Relaxed structures: HfZrO4

In HfZrO4, one Zr atom in 4 was replaced by Cu or La. All runs used one cell of 24 atoms, in which the atoms and the lattice relaxed.

La substituting for Zr in HfZrO4 (Cmmm), 1 in 4, relaxed in r2SCAN (VASP):
{"group": "Immm", "cell": {"a": 6.88, "b": 6.943, "c": 13.261}, "sites": [["Hf", "4i", 0, 0, 0.1306], ["Hf", "4i", 0, 0, 0.3738], ["La", "2d", 0, 0.5, 0], ["O", "4g", 0, 0.1724, 0], ["O", "4h", 0, 0.1888, 0.5], ["O", "8l", 0, 0.1929, 0.2494], ["O", "8m", 0.1968, 0.5, 0.3786], ["O", "8m", 0.206, 0.5, 0.143], ["Zr", "2b", 0, 0.5, 0.5], ["Zr", "4j", 0, 0.5, 0.2547]]}

La substituting for Zr in HfZrO4 (Cmmm), 1 in 4, relaxed in PBEsol (Quantum ESPRESSO):
{"group": "Immm", "cell": {"a": 6.876, "b": 6.93, "c": 13.233}, "sites": [["Hf", "4i", 0, 0, 0.1303], ["Hf", "4i", 0, 0, 0.3738], ["La", "2d", 0, 0.5, 0], ["O", "4g", 0, 0.1735, 0], ["O", "4h", 0, 0.1897, 0.5], ["O", "8l", 0, 0.1938, 0.2497], ["O", "8m", 0.1959, 0.5, 0.3789], ["O", "8m", 0.2046, 0.5, 0.143], ["Zr", "2b", 0, 0.5, 0.5], ["Zr", "4j", 0, 0.5, 0.2549]]}
